Relaxed structures: AgAlS2

The amount of Te in AgAlS2 was varied, by putting it in place of one Al atom in cells of 36 and 16 atoms. In each cell the atoms and the lattice relaxed.

AgAlS2 (P3m1), relaxed in PBEsol+D3(BJ) (GPAW):
{"group": "P3m1", "cell": {"a": 3.452, "c": 6.716}, "sites": [["Ag", "1b", "1/3", "2/3", 0.9997], ["Al", "1a", 0, 0, 0.5371], ["S", "1b", "1/3", "2/3", 0.3518], ["S", "1c", "2/3", "1/3", 0.7464]]}

Te substituting for Al in AgAlS2 (P3m1), 11.1% Te, relaxed in PBEsol (our DFT code):
36
Lattice="-0.0025 -6.16 -6.7238 -5.3386 -3.0809 6.7226 -5.3372 3.0772 -6.7232" pbc="T T T"
Al -7.108 -4.052 -10.351
Al -3.56 -4.11 -10.38
Al -5.386 -1.068 -10.356
S -5.326 -3.09 -9.126
Ag -3.559 -5.893 -6.747
Ag -5.105 -3.215 -6.747
Ag -2.012 -3.214 -6.747
S -6.906 -2.178 -5.108
S -8.898 -5.115 -5.029
S -5.34 -5.138 -4.998
S -1.782 -5.137 -4.998
S -3.561 -2.056 -4.997
S -5.356 1.012 -5.027
Al -5.35 -7.132 -3.63
Al -7.073 -4.148 -3.631
Al -3.561 -4.11 -3.581
Al -5.282 -1.051 -3.628
Al -1.836 -1.051 -3.632
Te -8.897 -1.032 -3.6
S -7.133 -6.171 -2.403
S -3.561 -6.168 -2.357
S -5.343 -3.082 -2.357
S -1.777 -3.081 -2.358
S -3.557 0.011 -2.402
S -8.899 -3.306 -2.333
S -6.917 0.11 -2.33
Ag -3.557 -5.875 0.04
Ag -5.087 -3.225 0.039
Ag -2.026 -3.222 0.038
Ag -8.898 -2.826 0.01
Ag -10.457 -0.132 0.012
Ag -7.335 -0.129 0.012
S -5.555 -5.26 1.61
S -3.558 -1.815 1.617
S -7.099 -2.068 1.695
S -5.534 -2.973 4.391

Te substituting for Al in AgAlS2 (P3m1), 25% Te, relaxed in PBEsol (our DFT code):
{"group": "P3m1", "cell": {"a": 7.26, "c": 6.688}, "sites": [["Ag", "1b", "1/3", "2/3", 0.0116], ["Ag", "3d", 0.2802, 0.1401, 0.9906], ["Al", "3d", 0.5017, 0.0033, 0.5467], ["S", "1b", "1/3", "2/3", 0.3672], ["S", "1c", "2/3", "1/3", 0.7517], ["S", "3d", 0.1786, 0.3572, 0.7556], ["S", "3d", 0.3748, 0.1874, 0.3405], ["Te", "1a", 0, 0, 0.5095]]}

Te substituting for Al in AgAlS2 (P3m1), 25% Te, relaxed in PBEsol+D3(BJ) (GPAW):
{"group": "P3m1", "cell": {"a": 7.158, "c": 6.646}, "sites": [["Ag", "1b", "1/3", "2/3", 0.0121], ["Ag", "3d", 0.284, 0.142, 0.9905], ["Al", "3d", 0.5013, 0.0027, 0.5473], ["S", "1b", "1/3", "2/3", 0.3659], ["S", "1c", "2/3", "1/3", 0.7554], ["S", "3d", 0.1781, 0.3561, 0.7556], ["S", "3d", 0.3755, 0.1878, 0.3393], ["Te", "1a", 0, 0, 0.5083]]}

Te substituting for Al in AgAlS2 (P3m1), 25% Te, relaxed in r2SCAN (VASP):
{"group": "P3m1", "cell": {"a": 7.313, "c": 6.772}, "sites": [["Ag", "1c", "2/3", "1/3", 0.0123], ["Ag", "3d", 0.1918, 0.3835, 0.9929], ["Al", "3d", 0.3313, 0.1657, 0.5477], ["S", "1a", 0, 0, 0.7485], ["S", "1c", "2/3", "1/3", 0.368], ["S", "3d", 0.1453, 0.2905, 0.3444], ["S", "3d", 0.5117, 0.0234, 0.7509], ["Te", "1b", "1/3", "2/3", 0.5035]]}
